Relaxed structures: V3Pd

A uniaxial stress strained V3Pd along [111]. Positive strain is tensile. The atoms and the rest of the lattice relaxed, so that the only stress is the imposed one.

V3Pd (Pm-3n), relaxed in r2SCAN+D3(BJ)+SOC:
{"group": "Pm-3n", "cell": {"a": 4.752}, "sites": [["Pd", "2a", 0, 0, 0], ["V", "6c", 0, 0.5, 0.25]]}

V3Pd (Pm-3n), +0.5% uniaxial strain along [111], relaxed in r2SCAN:
{"group": "R-3c", "cell": {"a": 6.749, "c": 8.322}, "sites": [["Pd", "6b", 0, 0, 0], ["V", "18e", 0, 0.2497, 0.75]]}

V3Pd (Pm-3n), +0.5% uniaxial strain along [111], relaxed in PBEsol:
{"group": "R-3c", "cell": {"a": 6.706, "c": 8.269}, "sites": [["Pd", "6b", 0, 0, 0], ["V", "18e", 0, 0.2495, 0.75]]}

V3Pd (Pm-3n), +0.5% uniaxial strain along [111], relaxed in r2SCAN+D3(BJ)+SOC:
{"group": "R-3c", "cell": {"a": 6.709, "c": 8.272}, "sites": [["Pd", "6b", 0, 0, 0], ["V", "18e", 0, 0.2496, 0.75]]}

V3Pd (Pm-3n), +0.5% uniaxial strain along [111], relaxed in HSE06:
{"group": "R-3c", "cell": {"a": 6.718, "c": 8.283}, "sites": [["Pd", "6b", 0, 0, 0], ["V", "18e", 0, 0.2498, 0.75]]}

V3Pd (Pm-3n), +1% uniaxial strain along [111], relaxed in r2SCAN:
{"group": "R-3c", "cell": {"a": 6.738, "c": 8.364}, "sites": [["Pd", "6b", 0, 0, 0], ["V", "18e", 0, 0.2493, 0.75]]}

V3Pd (Pm-3n), +1% uniaxial strain along [111], relaxed in PBEsol:
{"group": "R-3c", "cell": {"a": 6.694, "c": 8.31}, "sites": [["Pd", "6b", 0, 0, 0], ["V", "18e", 0, 0.2491, 0.75]]}

V3Pd (Pm-3n), +1% uniaxial strain along [111], relaxed in r2SCAN+D3(BJ)+SOC:
{"group": "R-3c", "cell": {"a": 6.697, "c": 8.313}, "sites": [["Pd", "6b", 0, 0, 0], ["V", "18e", 0, 0.2493, 0.75]]}

V3Pd (Pm-3n), +1% uniaxial strain along [111], relaxed in HSE06:
{"group": "R-3c", "cell": {"a": 6.706, "c": 8.324}, "sites": [["Pd", "6b", 0, 0, 0], ["V", "18e", 0, 0.2496, 0.75]]}

V3Pd (Pm-3n), +1.5% uniaxial strain along [111], relaxed in r2SCAN:
{"group": "R-3c", "cell": {"a": 6.726, "c": 8.405}, "sites": [["Pd", "6b", 0, 0, 0], ["V", "18e", 0, 0.249, 0.75]]}

V3Pd (Pm-3n), +1.5% uniaxial strain along [111], relaxed in PBEsol:
{"group": "R-3c", "cell": {"a": 6.682, "c": 8.351}, "sites": [["Pd", "6b", 0, 0, 0], ["V", "18e", 0, 0.2487, 0.75]]}

V3Pd (Pm-3n), +1.5% uniaxial strain along [111], relaxed in r2SCAN+D3(BJ)+SOC:
{"group": "R-3c", "cell": {"a": 6.685, "c": 8.355}, "sites": [["Pd", "6b", 0, 0, 0], ["V", "18e", 0, 0.2489, 0.75]]}

V3Pd (Pm-3n), +1.5% uniaxial strain along [111], relaxed in HSE06:
{"group": "R-3c", "cell": {"a": 6.695, "c": 8.365}, "sites": [["Pd", "6b", 0, 0, 0], ["V", "18e", 0, 0.2493, 0.75]]}

V3Pd (Pm-3n), +1.5% uniaxial strain along [111], other dimensions held, relaxed in r2SCAN:
{"group": "R-3c", "cell": {"a": 6.761, "c": 8.405}, "sites": [["Pd", "6b", 0, 0, 0], ["V", "18e", 0, 0.2493, 0.75]]}

V3Pd (Pm-3n), +1.5% uniaxial strain along [111], other dimensions held, relaxed in PBEsol:
{"group": "R-3c", "cell": {"a": 6.718, "c": 8.351}, "sites": [["Pd", "6b", 0, 0, 0], ["V", "18e", 0, 0.249, 0.75]]}

V3Pd (Pm-3n), +1.5% uniaxial strain along [111], other dimensions held, relaxed in r2SCAN+D3(BJ)+SOC:
{"group": "R-3c", "cell": {"a": 6.721, "c": 8.355}, "sites": [["Pd", "6b", 0, 0, 0], ["V", "18e", 0, 0.2492, 0.75]]}

V3Pd (Pm-3n), +1.5% uniaxial strain along [111], other dimensions held, relaxed in HSE06:
{"group": "R-3c", "cell": {"a": 6.729, "c": 8.365}, "sites": [["Pd", "6b", 0, 0, 0], ["V", "18e", 0, 0.2496, 0.75]]}
